Tetragonal MnFeNi4GaSi from first principles

MnFeNi4GaSi was built from MnFePt4Ga2 (P4/mmm) by replacing Pt by Ni, then making a 1 + 1 superlattice of Ga and Si (001) planes.

How was it computed?
We optimised the atoms and lattice with plane-wave PBEsol in our DFT code, keeping the symmetry. We then ran the hybrid HSE06 (our DFT code) on the result. For comparison we relaxed it with the machine-learned potential MACE-MPA-0.

Computing times, on virtual CPUs of a shared AMD EPYC server
Method | k-points | One run
PBEsol (our DFT code) | 10×10×5 | 79 s on 1 CPU
mBEEF (VASP) | 10×10×5 | not given
HSE06 (our DFT code) | 10×10×5 | 2.6 min on 16 CPUs
HSEsol (our DFT code) | 10×10×5 | 1.9 min on 16 CPUs
MACE-MPA-0 | n/a | under 1 s on 1 CPU
PBEsol+DMFT (w2dynamics) | 10×10×6 | not given
One run is the wall time to compute the 8-atom cell from scratch, at fixed geometry with those k-points, plus any analysis of its bands, orbitals and charges, which differs between methods. DMFT's k-points and times are for primitive cells, which can have fewer atoms, and one run covers its bands and all the iterations of its loop.

The formation energy's elemental references include antiferromagnetic fcc Mn. HSE06 tends to make a metal's bands too wide and its moments too large, so a GGA is often nearer to measurement. Bulk MnFeNi4GaSi (1 + 1 superlattice) was computed with parallel spins. At its relaxed geometry under PBEsol, one antiparallel start ends about 25 meV per magnetic atom higher, and no other order was tried.

What does the calculation predict?
Formation energy (eV/atom): PBEsol gives −0.322, MACE-MPA-0 gives −0.308
Spin moment per atom (μB): PBEsol gives 0.88, HSE06 gives 1.04
Volume per atom (Å³): PBEsol gives 11.16, MACE-MPA-0 gives 11.70
Bulk modulus (GPa): MACE-MPA-0 gives 169

It has no band gap in PBEsol, and the states at the Fermi level are mainly Ni d and Fe d. It has none in HSE06 or HSEsol either. r2SCAN in our DFT code has no result, as it relaxes the crystal to another structure. Dynamical mean-field theory (PBEsol+DMFT in w2dynamics; U = 6.6 eV and J = 0.82 eV on Fe d; U = 6 eV and J = 0.76 eV on Mn d; U = 8.5 eV and J = 0.93 eV on Ni d) describes the paramagnet at 600 K. Such results depend on U and J. The paramagnet is a bad metal, in which d electrons of Mn and Fe scatter too strongly to form quasiparticles, so it has no mass enhancement. It has unscreened d moments of up to 3.4 μB.

What is known of its stability?
At 0 K, MACE-MPA-0 finds no imaginary vibration in a supercell of 64 atoms.

Where are the atoms?
The crystal is tetragonal (P4/mmm). Its primitive cell in POSCAR format:
MnFeNi4GaSi
1.0
3.644 0 0
0 3.644 0
0 0 6.7238
Mn Fe Si Ga Ni
1 1 1 1 4
Direct
0 0 0
0.5 0.5 0.5
0 0 0.5
0.5 0.5 0
0 0.5 0.2581
0 0.5 0.7419
0.5 0 0.2581
0.5 0 0.7419